Hexagonal TaW3C2 from first principles

TaW3C2 was built from HfW3C2 (P63/mmc; itself made from Ti3C2Si by substitution) by replacing Hf by Ta.

Method
PBEsol: plane-wave DFT (VASP), gave the structure
SevenNet-0: machine-learned potential, relaxed for itself
r2SCAN: meta-GGA DFT (GPAW), at the PBEsol geometry

Computing times, on virtual CPUs of a shared server
Method | k-points | One run
PBEsol (VASP) | 12×12×2 | not given
r2SCAN (GPAW) | 12×12×2 | 3.2 min on 8 CPUs
SevenNet-0 | n/a | under 1 s on 1 CPU
One run is the wall time to compute the 12-atom cell from scratch, at fixed geometry with those k-points, plus any analysis of its bands, orbitals and charges, which differs between methods.

A machine-learned potential finds that this structure, once disturbed, distorts and gains at least 16 meV per atom. The density of states is a broadened average over interpolated bands, and can be 20% or more from the value at the Fermi level itself. The formation energy's elemental references include diamond-cubic C.

Structure
The crystal is hexagonal (P63/mmc). Its primitive cell in POSCAR format:
TaW3C2
1.0
-1.5024 -2.6022 0
3.0048 0 0
0 0 19.5831
C Ta W
4 2 6
Direct
0.3333 0.6667 0.433
0.6667 0.3333 0.933
0.3333 0.6667 0.067
0.6667 0.3333 0.567
0 0 0.75
0 0 0.25
0.6667 0.3333 0.3728
0.3333 0.6667 0.8728
0.3333 0.6667 0.6272
0.6667 0.3333 0.1272
0 0 0.5
0 0 0

Stability
At 0 K, SevenNet-0 finds it unstable, with imaginary vibration at the zone centre (down to 41i cm⁻¹). In PBEsol it is unstable against its elements.

Properties
Property | PBEsol | SevenNet-0 | r2SCAN
Formation energy (eV/atom) | 0.121 | 0.007 | n/a
Volume per atom (Å³) | 12.76 | 12.84 | n/a
Bulk modulus (GPa) | n/a | 181 | n/a
Density of states within 0.4 eV of E_F (states/eV per atom) | 0.66 | n/a | 0.60

It has no band gap in PBEsol, and the states at the Fermi level are mainly W d and Ta d.